Computed properties of MgHg2ZnO4 (Pmm2)

This crystal was derived from MgCd2ZnO4 (Pmm2; itself made from ZnO by substitution) by replacing Cd by Hg.

How was it computed?
Structure relaxed by r2SCAN+D3(BJ) in the program VASP. Relaxed separately: rev-vdW-DF2 (VASP).

Computing times, on virtual CPUs of a shared AMD EPYC server
Method | k-points | One run
r2SCAN+D3(BJ) (VASP) | 11×9×6 | not given
r2SCAN+D3(BJ) (GPAW) | 11×9×6 | 8.7 min on 8 CPUs
rev-vdW-DF2 (VASP) | 11×9×6 | not given
r2SCAN+D4 (VASP) | 11×9×6 | not given
MGGAC (VASP) | 11×9×6 | not given
HSE06+D3(BJ) (VASP) | 10×8×6 | not given
One run is the wall time to compute the 8-atom cell from scratch, at fixed geometry with those k-points, plus any analysis of its bands, orbitals and charges, which differs between methods. HSE06+D3(BJ) (VASP) takes its exact exchange from every second k-point along each axis.

An atom moved by 1.0 Å as the cell relaxed, so its bonds may not be those that it was built with. The cell's proportions changed by 42% as it relaxed. A machine-learned potential finds that this structure, once disturbed, distorts and gains at least 142 meV per atom. The density of states is a broadened average over interpolated bands, and can be 20% or more from the value at the Fermi level itself.

Where are the atoms?
The crystal is orthorhombic (Pmm2). Its primitive cell in POSCAR format:
MgHg2ZnO4
1.0
4.5877 0 0
0 4.0406 0
0 0 5.5961
O Mg Zn Hg
4 1 1 2
Direct
0 0 0.7292
0.5 0.5 0.6502
0.5 0 0.2359
0 0.5 0.1408
0 0.5 0.785
0.5 0.5 0.2975
0 0 0.3269
0.5 0 0.8345

What does the calculation predict?
Property | r2SCAN+D3(BJ) | rev-vdW-DF2
Formation energy (eV/atom) | −1.129 | −1.098
Volume per atom (Å³) | 12.97 | 13.35
Density of states at E_F (states/eV per atom) | 0.10 | 0.13

It has no band gap in r2SCAN+D3(BJ), and the states at the Fermi level are mainly O p and Hg d. It has none in HSE06+D3(BJ) either.